Relaxed structures: AgGaO2

A uniaxial stress strained AgGaO2 along [0001]. Positive strain is tensile. The atoms and the rest of the lattice relaxed, so that the only stress is the imposed one.

AgGaO2 (R-3m), relaxed in LDA (VASP):
{"group": "R-3m", "cell": {"a": 2.955, "c": 18.332}, "sites": [["Ag", "3a", 0, 0, 0], ["Ga", "3b", 0, 0, 0.5], ["O", "6c", 0, 0, 0.1121]]}

AgGaO2 (R-3m), relaxed in LAK (VASP):
{"group": "R-3m", "cell": {"a": 3.038, "c": 18.878}, "sites": [["Ag", "3a", 0, 0, 0], ["Ga", "3b", 0, 0, 0.5], ["O", "6c", 0, 0, 0.1135]]}

AgGaO2 (R-3m), -0.8% uniaxial strain along [0001], relaxed in HSE06 (VASP):
{"group": "R-3m", "cell": {"a": 3.008, "c": 18.424}, "sites": [["Ag", "3a", 0, 0, 0], ["Ga", "3b", 0, 0, 0.5], ["O", "6c", 0, 0, 0.113]]}

AgGaO2 (R-3m), -0.8% uniaxial strain along [0001], relaxed in PBEsol (Quantum ESPRESSO):
{"group": "R-3m", "cell": {"a": 2.993, "c": 18.404}, "sites": [["Ag", "3a", 0, 0, 0], ["Ga", "3b", 0, 0, 0.5], ["O", "6c", 0, 0, 0.1125]]}

AgGaO2 (R-3m), -0.8% uniaxial strain along [0001], relaxed in r2SCAN (VASP):
{"group": "R-3m", "cell": {"a": 2.997, "c": 18.484}, "sites": [["Ag", "3a", 0, 0, 0], ["Ga", "3b", 0, 0, 0.5], ["O", "6c", 0, 0, 0.1128]]}

AgGaO2 (R-3m), -0.8% uniaxial strain along [0001], relaxed in LDA (VASP):
{"group": "R-3m", "cell": {"a": 2.961, "c": 18.185}, "sites": [["Ag", "3a", 0, 0, 0], ["Ga", "3b", 0, 0, 0.5], ["O", "6c", 0, 0, 0.1122]]}

AgGaO2 (R-3m), -0.8% uniaxial strain along [0001], relaxed in LAK (VASP):
{"group": "R-3m", "cell": {"a": 3.043, "c": 18.728}, "sites": [["Ag", "3a", 0, 0, 0], ["Ga", "3b", 0, 0, 0.5], ["O", "6c", 0, 0, 0.1136]]}

AgGaO2 (R-3m), -0.8% uniaxial strain along [0001], relaxed in WC (SIESTA):
{"group": "R-3m", "cell": {"a": 3.007, "c": 18.487}, "sites": [["Ag", "3a", 0, 0, 0], ["Ga", "3b", 0, 0, 0.5], ["O", "6c", 0, 0, 0.1125]]}

AgGaO2 (R-3m), +0.8% uniaxial strain along [0001], relaxed in HSE06 (VASP):
{"group": "R-3m", "cell": {"a": 2.997, "c": 18.721}, "sites": [["Ag", "3a", 0, 0, 0], ["Ga", "3b", 0, 0, 0.5], ["O", "6c", 0, 0, 0.1128]]}

AgGaO2 (R-3m), +0.8% uniaxial strain along [0001], relaxed in PBEsol (Quantum ESPRESSO):
{"group": "R-3m", "cell": {"a": 2.981, "c": 18.701}, "sites": [["Ag", "3a", 0, 0, 0], ["Ga", "3b", 0, 0, 0.5], ["O", "6c", 0, 0, 0.1122]]}

AgGaO2 (R-3m), +0.8% uniaxial strain along [0001], relaxed in r2SCAN (VASP):
{"group": "R-3m", "cell": {"a": 2.986, "c": 18.782}, "sites": [["Ag", "3a", 0, 0, 0], ["Ga", "3b", 0, 0, 0.5], ["O", "6c", 0, 0, 0.1126]]}

AgGaO2 (R-3m), +0.8% uniaxial strain along [0001], relaxed in LDA (VASP):
{"group": "R-3m", "cell": {"a": 2.949, "c": 18.478}, "sites": [["Ag", "3a", 0, 0, 0], ["Ga", "3b", 0, 0, 0.5], ["O", "6c", 0, 0, 0.1119]]}

AgGaO2 (R-3m), +0.8% uniaxial strain along [0001], relaxed in LAK (VASP):
{"group": "R-3m", "cell": {"a": 3.032, "c": 19.03}, "sites": [["Ag", "3a", 0, 0, 0], ["Ga", "3b", 0, 0, 0.5], ["O", "6c", 0, 0, 0.1134]]}

AgGaO2 (R-3m), +0.8% uniaxial strain along [0001], relaxed in WC (SIESTA):
{"group": "R-3m", "cell": {"a": 2.996, "c": 18.785}, "sites": [["Ag", "3a", 0, 0, 0], ["Ga", "3b", 0, 0, 0.5], ["O", "6c", 0, 0, 0.1122]]}

AgGaO2 (R-3m), +1.6% uniaxial strain along [0001], relaxed in HSE06 (VASP):
{"group": "R-3m", "cell": {"a": 2.993, "c": 18.87}, "sites": [["Ag", "3a", 0, 0, 0], ["Ga", "3b", 0, 0, 0.5], ["O", "6c", 0, 0, 0.1127]]}

AgGaO2 (R-3m), +1.6% uniaxial strain along [0001], relaxed in PBEsol (Quantum ESPRESSO):
{"group": "R-3m", "cell": {"a": 2.975, "c": 18.849}, "sites": [["Ag", "3a", 0, 0, 0], ["Ga", "3b", 0, 0, 0.5], ["O", "6c", 0, 0, 0.1121]]}

AgGaO2 (R-3m), +1.6% uniaxial strain along [0001], relaxed in r2SCAN (VASP):
{"group": "R-3m", "cell": {"a": 2.981, "c": 18.931}, "sites": [["Ag", "3a", 0, 0, 0], ["Ga", "3b", 0, 0, 0.5], ["O", "6c", 0, 0, 0.1126]]}

AgGaO2 (R-3m), +1.6% uniaxial strain along [0001], relaxed in LDA (VASP):
{"group": "R-3m", "cell": {"a": 2.943, "c": 18.625}, "sites": [["Ag", "3a", 0, 0, 0], ["Ga", "3b", 0, 0, 0.5], ["O", "6c", 0, 0, 0.1118]]}

AgGaO2 (R-3m), +1.6% uniaxial strain along [0001], relaxed in LAK (VASP):
{"group": "R-3m", "cell": {"a": 3.027, "c": 19.181}, "sites": [["Ag", "3a", 0, 0, 0], ["Ga", "3b", 0, 0, 0.5], ["O", "6c", 0, 0, 0.1134]]}

AgGaO2 (R-3m), +1.6% uniaxial strain along [0001], relaxed in WC (SIESTA):
{"group": "R-3m", "cell": {"a": 2.99, "c": 18.934}, "sites": [["Ag", "3a", 0, 0, 0], ["Ga", "3b", 0, 0, 0.5], ["O", "6c", 0, 0, 0.1121]]}

AgGaO2 (R-3m), +1.6% uniaxial strain along [0001], other dimensions held, relaxed in HSE06 (VASP):
{"group": "R-3m", "cell": {"a": 3.002, "c": 18.87}, "sites": [["Ag", "3a", 0, 0, 0], ["Ga", "3b", 0, 0, 0.5], ["O", "6c", 0, 0, 0.1128]]}

AgGaO2 (R-3m), +1.6% uniaxial strain along [0001], other dimensions held, relaxed in PBEsol (Quantum ESPRESSO):
{"group": "R-3m", "cell": {"a": 2.987, "c": 18.849}, "sites": [["Ag", "3a", 0, 0, 0], ["Ga", "3b", 0, 0, 0.5], ["O", "6c", 0, 0, 0.1123]]}

AgGaO2 (R-3m), +1.6% uniaxial strain along [0001], other dimensions held, relaxed in r2SCAN (VASP):
{"group": "R-3m", "cell": {"a": 2.991, "c": 18.931}, "sites": [["Ag", "3a", 0, 0, 0], ["Ga", "3b", 0, 0, 0.5], ["O", "6c", 0, 0, 0.1127]]}

AgGaO2 (R-3m), +1.6% uniaxial strain along [0001], other dimensions held, relaxed in LDA (VASP):
{"group": "R-3m", "cell": {"a": 2.955, "c": 18.625}, "sites": [["Ag", "3a", 0, 0, 0], ["Ga", "3b", 0, 0, 0.5], ["O", "6c", 0, 0, 0.112]]}

AgGaO2 (R-3m), +1.6% uniaxial strain along [0001], other dimensions held, relaxed in LAK (VASP):
{"group": "R-3m", "cell": {"a": 3.038, "c": 19.181}, "sites": [["Ag", "3a", 0, 0, 0], ["Ga", "3b", 0, 0, 0.5], ["O", "6c", 0, 0, 0.1135]]}

AgGaO2 (R-3m), +1.6% uniaxial strain along [0001], other dimensions held, relaxed in WC (SIESTA):
{"group": "R-3m", "cell": {"a": 3.001, "c": 18.934}, "sites": [["Ag", "3a", 0, 0, 0], ["Ga", "3b", 0, 0, 0.5], ["O", "6c", 0, 0, 0.1122]]}
